Relaxed structures: Fe3Pt

In Fe3Pt, one Pt atom in 8 was replaced by Si, Nb or W. All runs used one cell of 32 atoms, in which the atoms and the lattice relaxed.

Si substituting for Pt in Fe3Pt (Pm-3m), 1 in 8, spin-polarized, relaxed in PBEsol:
{"group": "Pm-3m", "cell": {"a": 7.301}, "sites": [["Fe", "12i", 0, 0.2449, 0.2449], ["Fe", "12j", 0.2487, 0.2487, 0.5], ["Pt", "1b", 0.5, 0.5, 0.5], ["Pt", "3c", 0, 0.5, 0.5], ["Pt", "3d", 0, 0, 0.5], ["Si", "1a", 0, 0, 0]]}

Si substituting for Pt in Fe3Pt (Pm-3m), 1 in 8, spin-polarized, relaxed in r2SCAN:
{"group": "Pm-3m", "cell": {"a": 7.45}, "sites": [["Fe", "12i", 0, 0.2451, 0.2451], ["Fe", "12j", 0.2484, 0.2484, 0.5], ["Pt", "1b", 0.5, 0.5, 0.5], ["Pt", "3c", 0, 0.5, 0.5], ["Pt", "3d", 0, 0, 0.5], ["Si", "1a", 0, 0, 0]]}

Nb substituting for Pt in Fe3Pt (Pm-3m), 1 in 8, spin-polarized, relaxed in PBEsol:
{"group": "Pm-3m", "cell": {"a": 7.337}, "sites": [["Fe", "12i", 0, 0.251, 0.251], ["Fe", "12j", 0.2504, 0.2504, 0.5], ["Nb", "1a", 0, 0, 0], ["Pt", "1b", 0.5, 0.5, 0.5], ["Pt", "3c", 0, 0.5, 0.5], ["Pt", "3d", 0, 0, 0.5]]}

Nb substituting for Pt in Fe3Pt (Pm-3m), 1 in 8, spin-polarized, relaxed in r2SCAN:
{"group": "Pm-3m", "cell": {"a": 7.503}, "sites": [["Fe", "12i", 0, 0.2532, 0.2532], ["Fe", "12j", 0.2506, 0.2506, 0.5], ["Nb", "1a", 0, 0, 0], ["Pt", "1b", 0.5, 0.5, 0.5], ["Pt", "3c", 0, 0.5, 0.5], ["Pt", "3d", 0, 0, 0.5]]}

W substituting for Pt in Fe3Pt (Pm-3m), 1 in 8, spin-polarized, relaxed in PBEsol:
{"group": "Pm-3m", "cell": {"a": 7.319}, "sites": [["Fe", "12i", 0, 0.2484, 0.2484], ["Fe", "12j", 0.2494, 0.2494, 0.5], ["Pt", "1b", 0.5, 0.5, 0.5], ["Pt", "3c", 0, 0.5, 0.5], ["Pt", "3d", 0, 0, 0.5], ["W", "1a", 0, 0, 0]]}

W substituting for Pt in Fe3Pt (Pm-3m), 1 in 8, spin-polarized, relaxed in r2SCAN:
{"group": "Pm-3m", "cell": {"a": 7.484}, "sites": [["Fe", "12i", 0, 0.2505, 0.2505], ["Fe", "12j", 0.2499, 0.2499, 0.5], ["Pt", "1b", 0.5, 0.5, 0.5], ["Pt", "3c", 0, 0.5, 0.5], ["Pt", "3d", 0, 0, 0.5], ["W", "1a", 0, 0, 0]]}
